Crystal record: MgCd4ZnTe6 (P3m1)

The starting structure is that of CdTe (P6_3mc), with 1/6 of the Cd replaced by Mg and 1/6 of the Cd replaced by Zn in one ordered arrangement.

Method
Our DFT code relaxed the cell in r2SCAN, with our DFT code's soft PAW datasets, plane waves to 500 eV, Gaussian smearing of 0.02 eV. That geometry also served for the hybrid HSE06 (our DFT code).

Computing times, on virtual CPUs of a shared AMD EPYC server
Method | k-points | One run
r2SCAN (our DFT code) | 6×6×1 | 64 s on 1 CPU
GLLB-SC (GPAW) | 6×6×1 | not given
TASK (GPAW) | 6×6×1 | not given
HSE06 (our DFT code) | 4×4×1 | 88 s on 2 CPUs
N12-SX (VASP) | 4×4×1 | not given
One run is the wall time to compute the 12-atom cell from scratch, at fixed geometry with those k-points, plus any analysis of its bands, orbitals and charges, which differs between methods.

Spin-orbit coupling is left out of the properties listed below, though the crystal holds Te. For the thermal conductivity, force constants were fitted to randomly displaced supercells, with k-meshes of their own, for the phonons' Boltzmann equation with three-phonon, four-phonon and isotope scattering. The crystal is perfect, ordered and at its 0 K volume, and conduction and scattering by electrons are left out. With r2SCAN or PBEsol, half of about 90 measured crystals came within a fifth and nine in ten within a factor of 2, not counting the softest and most anharmonic, for which no value is given. A random alloy can conduct several times less than an ordered one, and tens of times less if its masses differ widely. A learned potential lacks long-range dipole forces, and is typically 10 to 25% from DFT.

Properties
Method | Band gap (eV) | Formation energy (eV/atom) | Volume per atom (Å³) | Mean lattice thermal conductivity at 300 K (W/(m K))
r2SCAN | 1.35 | −0.633 | 33.90 | 3.82
HSE06 | 1.73 | n/a | n/a | n/a

In r2SCAN the gap is direct; the valence edge is mainly Te p; the conduction edge is mainly Zn s, Cd s and Te s. LDA in the program GPAW disagrees on the band gap, giving 0.62 eV. PBEsol in our DFT code disagrees on the band gap, giving 0.83 eV. Local-orbital LDA in the program CP2K has no result, as its relaxation didn't settle in 14 steps.

Stability
At 0 K, r2SCAN finds no imaginary vibration at the zone centre, though PBEsol in our DFT code finds a vibration that is very soft or unstable.

Structure
The crystal is trigonal (P3m1). Its primitive cell in fractional coordinates:
a, b, c = 4.565, 4.565, 22.548 Å; α, β, γ = 90°, 90°, 120°
Mg 0.6667 0.3333 0.4994
Zn 0.3333 0.6667 0.9996
Cd 0.6667 0.3333 0.1623
Cd 0.3333 0.6667 0.3329
Cd 0.3333 0.6667 0.6688
Cd 0.6667 0.3333 0.8393
Te 0.3333 0.6667 0.1177
Te 0.6667 0.3333 0.288
Te 0.3333 0.6667 0.4586
Te 0.6667 0.3333 0.6237
Te 0.3333 0.6667 0.7944
Te 0.6667 0.3333 0.9653